CH7P7Se4 (Pc)

CH7P7Se4 was modelled from CH7N7O4 (Pc) by replacing N by P, then replacing O by Se.

Structure relaxed by r2SCAN+D3(BJ) in our DFT code. Also run on that structure: the hybrid HSE06+D3(BJ) (VASP).

Computing times, on virtual CPUs of a shared AMD EPYC server
Method | k-points | One run
r2SCAN+D3(BJ) (our DFT code) | 5×2×1 | 1.8 min on 2 CPUs
r2SCAN+D3(BJ) (VASP) | 5×2×1 | not given
r2SCAN+rVV10 (VASP) | 5×2×1 | not given
DD-RSH-CAM (VASP) | 3×1×1 | not given
HSE06+D3(BJ) (VASP) | 4×2×1 | not given
One run is the wall time to compute the 38-atom cell from scratch, at fixed geometry with those k-points, plus any analysis of its bands, orbitals and charges, which differs between methods. One run of DD-RSH-CAM (VASP) leaves out the run for its permittivity. Semilocal runs correct the energies, forces and stresses of HSE06+D3(BJ) (VASP) for a coarse k-mesh, and a single run's time leaves them out.

An atom moved by 1.6 Å as the cell relaxed, so its bonds may not be those that it was built with. The cell's proportions changed by 23% as it relaxed. The formation energy's elemental references include diamond-cubic C and orthorhombic P. The HSE06+D3(BJ) k-mesh is coarse, which can put its gap about 0.05 eV off.

data_CH7P7Se4
_symmetry_space_group_name_H-M 'Pc'
_symmetry_Int_Tables_number 7
_cell_length_a 4.208
_cell_length_b 8.503
_cell_length_c 20.108
_cell_angle_alpha 90
_cell_angle_beta 102.04
_cell_angle_gamma 90
loop_
_atom_site_label
_atom_site_fract_x
_atom_site_fract_y
_atom_site_fract_z
H1 0.4619 0.5862 0.0748
H2 0.4926 0.2183 0.6472
H3 0.4454 0.7308 0.2758
H4 0.4025 0.4925 0.3109
H5 0.2508 0.2557 0.227
H6 0.8822 0.223 0.0907
H7 0.3014 0.0916 0.0963
C1 0.3247 0.5282 0.1869
P1 0.871 0.2445 0.3467
P2 0.7387 0.2585 0.4424
P3 0.9191 0.0043 0.3236
P4 0.2791 0.6602 0.1176
P5 0.2315 0.6015 0.2635
P6 0.4165 0.3298 0.1811
P7 0.1977 0.2475 0.0779
Se1 0.6638 0.497 0.4599
Se2 0.6499 0.0769 0.505
Se3 0.8894 0.012 0.7174
Se4 0.0044 0.1875 0.8889

Property | r2SCAN+D3(BJ) | HSE06+D3(BJ)
Band gap (eV) | 1.02 | 1.49
Formation energy (eV/atom) | 0.122 | n/a
Volume per atom (Å³) | 18.52 | n/a

In r2SCAN+D3(BJ) the gap is indirect; the valence edge is mainly Se p; the conduction edge is mainly P p and Se p. The hybrid DD-RSH-CAM in the program VASP disagrees on the band gap, giving 2.05 eV. The machine-learned potential SevenNet-0+D3(BJ) has no result, as its relaxation didn't settle in 90 steps.

At 0 K, rVV10 in our DFT code finds no imaginary vibration at the zone centre. In r2SCAN+D3(BJ) it is unstable against its elements.